Computed properties of RbGaF3 (P-1)

The starting structure is a calculated one from the Alexandria database (agm003062830). Relaxed with PBEsol (GPAW) in place of PBEsol (our DFT code), this cell has proportions that differ by 3%, so its geometry is uncertain.

Method
Our DFT code relaxed the cell in r2SCAN, with our DFT code's soft PAW datasets, plane waves to 500 eV, Gaussian smearing of 0.02 eV. That geometry also served for the hybrid HSE06 (our DFT code). A copy was also relaxed with PBEsol (our DFT code).

Computing times, on virtual CPUs of a shared AMD EPYC server
Method | k-points | One run
r2SCAN (our DFT code) | 6×5×5 | 81 s on 1 CPU
PBEsol (our DFT code) | 6×5×5 | 62 s on 1 CPU
rMS-RPBEl (VASP) | 6×5×5 | not given
r2SCAN+SOC (our DFT code) | 6×5×5 | 3.7 min on 12 CPUs
HSE06 (our DFT code) | 4×3×3 | 64 s on 1 CPU
DD-RSH-CAM (our DFT code) | 4×3×3 | 91 s on 1 CPU
HSE06+BSE (VASP) | 5×4×4 | not given
One run is the wall time to compute the 10-atom cell from scratch, at fixed geometry with those k-points, plus any analysis of its bands, orbitals and charges, which differs between methods. One run of DD-RSH-CAM (our DFT code) leaves out the run for its permittivity. The time of a method with +BSE in its name includes its semilocal bands and screening, but not the run whose gap it borrows.

Structure
The crystal is triclinic (P-1). Its primitive cell in POSCAR format:
RbGaF3
1.0
4.5853 -0.2135 0.0011
-0.3832 6.6662 0.1166
-0.8247 -2.5737 6.1404
F Ga Rb
6 2 2
Direct
0.0644 0.0178 0.7261
0.9356 0.9822 0.2739
0.2771 0.3699 0.6069
0.7229 0.6301 0.3931
0.3951 0.7333 0.0966
0.6049 0.2667 0.9034
0.3843 0.123 0.6339
0.6157 0.877 0.3661
0.1457 0.3431 0.1753
0.8543 0.6569 0.8247

Properties
Property | Method and value
Band gap (eV) | r2SCAN gives 5.42, HSE06 gives 6.27, PBEsol gives 4.82
Formation energy (eV/atom) | r2SCAN gives −2.800, PBEsol gives −2.579
Volume per atom (Å³) | r2SCAN gives 18.86, PBEsol gives 19.00
Mean static permittivity | r2SCAN gives 5.7, PBEsol gives 6.5
Bulk modulus (GPa) | PBEsol gives 19

In r2SCAN the gap is indirect; the valence edge is mainly F p, Ga p and Ga s. In GPAW, PBEsol gives a band gap of 4.43 eV (while in our DFT code it gives 4.82 eV). The hybrid DD-RSH-CAM in our DFT code disagrees on the band gap, giving 9.06 eV. The machine-learned potential SevenNet-l3i5 has no result, as it relaxes the crystal to another structure. Excitons were added by the Bethe-Salpeter equation (HSE06+BSE, in VASP), on PBEsol bands moved rigidly to the gap of HSE06. In tests, such excitons' binding energies lay up to 35% above those of published calculations. The ions are held still. In a polar crystal their screening weakens the real binding, at times severalfold if it is well under 1 eV. The equation's k-mesh and limited bands can put its refractive index 5% off, or 10% near the absorption edge. HSE06's gap is often 1 to 3 eV too narrow in a wide-gap crystal, and about 1 eV in a thin film, which puts the excitons too low by as much, and an index up to 15% too high. In HSE06+BSE, the lowest direct exciton's binding energy is 1.85 eV, the lowest bright exciton's energy is 4.66 eV and the mean refractive index at 589 nm is 1.61. The binding energy counts from the smallest direct gap, and that exciton is bright.

Stability
At 0 K, r2SCAN finds no imaginary vibration at the zone centre.